Relaxed structures: Mg4PtCu

One point defect at a time was put into Mg4PtCu: Cu vacancy; Pt-on-Cu antisite. The perfect cell has 48 atoms. Its lattice was held, and the atoms relaxed.

Mg4PtCu (I422), relaxed in PBEsol:
{"group": "I422", "cell": {"a": 6.41, "c": 5.269}, "sites": [["Cu", "2b", 0, 0, 0.5], ["Mg", "8j", 0.1711, 0.3289, 0.25], ["Pt", "2a", 0, 0, 0]]}

A neutral Cu vacancy in Mg4PtCu (I422), 48-atom cell, relaxed in r2SCAN:
{"group": "I422", "cell": {"a": 12.809, "c": 10.62}, "sites": [["Cu", "2b", 0, 0, 0.5], ["Cu", "4c", 0, 0.5, 0], ["Cu", "8j", 0.2499, 0.2501, 0.25], ["Mg", "16k", 0.0839, 0.3345, 0.1257], ["Mg", "16k", 0.0842, 0.1591, 0.872], ["Mg", "16k", 0.0864, 0.1671, 0.3775], ["Mg", "16k", 0.0872, 0.3367, 0.6241], ["Pt", "4d", 0, 0.5, 0.25], ["Pt", "4e", 0, 0, 0.2585], ["Pt", "8g", 0.2463, 0.2463, 0]]}

A neutral Cu vacancy in Mg4PtCu (I422), 48-atom cell, relaxed in PBEsol:
{"group": "I422", "cell": {"a": 12.819, "c": 10.537}, "sites": [["Cu", "2b", 0, 0, 0.5], ["Cu", "4c", 0, 0.5, 0], ["Cu", "8j", 0.2499, 0.2501, 0.25], ["Mg", "16k", 0.0836, 0.3343, 0.1257], ["Mg", "16k", 0.0839, 0.1591, 0.8724], ["Mg", "16k", 0.0861, 0.1674, 0.3775], ["Mg", "16k", 0.087, 0.3365, 0.6241], ["Pt", "4d", 0, 0.5, 0.25], ["Pt", "4e", 0, 0, 0.2586], ["Pt", "8g", 0.2464, 0.2464, 0]]}

A neutral Pt-on-Cu antisite in Mg4PtCu (I422), 48-atom cell, relaxed in r2SCAN:
{"group": "I422", "cell": {"a": 12.809, "c": 10.62}, "sites": [["Cu", "2b", 0, 0, 0.5], ["Cu", "4c", 0, 0.5, 0], ["Cu", "8j", 0.2498, 0.2502, 0.25], ["Mg", "16k", 0.0853, 0.1617, 0.8745], ["Mg", "16k", 0.0855, 0.3361, 0.1253], ["Mg", "16k", 0.0859, 0.1659, 0.3763], ["Mg", "16k", 0.0864, 0.336, 0.6249], ["Pt", "2a", 0, 0, 0], ["Pt", "4d", 0, 0.5, 0.25], ["Pt", "4e", 0, 0, 0.2606], ["Pt", "8g", 0.2491, 0.2491, 0]]}

A neutral Pt-on-Cu antisite in Mg4PtCu (I422), 48-atom cell, relaxed in PBEsol:
{"group": "I422", "cell": {"a": 12.819, "c": 10.537}, "sites": [["Cu", "2b", 0, 0, 0.5], ["Cu", "4c", 0, 0.5, 0], ["Cu", "8j", 0.2498, 0.2502, 0.25], ["Mg", "16k", 0.0852, 0.3357, 0.1253], ["Mg", "16k", 0.0853, 0.1621, 0.8744], ["Mg", "16k", 0.0856, 0.166, 0.3763], ["Mg", "16k", 0.0861, 0.3357, 0.625], ["Pt", "2a", 0, 0, 0], ["Pt", "4d", 0, 0.5, 0.25], ["Pt", "4e", 0, 0, 0.2602], ["Pt", "8g", 0.2492, 0.2492, 0]]}
